Trigonal Nb3Co4Ag from first principles

Nb3Co4Ag was derived from Ti3Co4Ag (P3m1; itself made from Ti by substitution) by replacing Ti by Nb.

Method
We optimised the atoms and lattice with plane-wave PBEsol in VASP, keeping the symmetry. We then ran r2SCAN (VASP) on the result. For comparison we relaxed it with the machine-learned potential PET-OMat-S.

Computing times, on virtual CPUs of a shared Intel Xeon server
Method | k-points | One run
PBEsol (VASP) | 15×15×2 | not given
r2SCAN (VASP) | 15×15×2 | not given
PET-OMat-S | n/a | under 1 s on 1 CPU
PBEsol+DMFT (w2dynamics) | 16×16×2 | 28 min on 16 CPUs
One run is the wall time to compute the 8-atom cell from scratch, at fixed geometry with those k-points, plus any analysis of its bands, orbitals and charges, which differs between methods. DMFT's k-points and times are for primitive cells, which can have fewer atoms, and one run covers its bands and all the iterations of its loop.

A machine-learned potential finds that this structure, once disturbed, distorts and gains at least 176 meV per atom. The density of states is a broadened average over interpolated bands, and can be 20% or more from the value at the Fermi level itself. The spins were started parallel, and another order may lie lower.

Structure
The crystal is trigonal (P3m1). Its primitive cell in extended XYZ format, in Å:
8
Lattice="2.7153 0 0 -1.3576 2.3515 0 0 0 17.5081" pbc="T T T"
Nb 1.358 0.784 1.3
Nb 0 0 7.4
Nb 1.358 0.784 10.058
Co 0 0 3.437
Co 1.358 0.784 5.26
Co 0 0 12.263
Co 1.358 0.784 14.041
Ag 0 0 16.273

Properties
Property | PBEsol | PET-OMat-S | r2SCAN
Formation energy (eV/atom) | 0.280 | 0.295 | n/a
Spin moment per atom (μB) | 0.64 | n/a | 0.79
Volume per atom (Å³) | 13.97 | 14.77 | n/a
Density of states at E_F (states/eV per atom) | 1.15 | n/a | 0.98

It has no band gap in PBEsol, and the states at the Fermi level are mainly Co d and Nb d. Dynamical mean-field theory (PBEsol+DMFT in w2dynamics; U = 7.3 eV and J = 0.88 eV on Co d; U = 3 eV and J = 0.48 eV on Nb d) describes the paramagnet at 600 K. Such results depend on U and J. The paramagnet is a metal whose quasiparticles are damped, so its mass enhancement is rough. It has a mass enhancement of 2.0 and unscreened d moments of up to 1.1 μB.

Stability
At 0 K, PET-OMat-S finds a vibration that is very soft or unstable. In PBEsol it is unstable against its elements.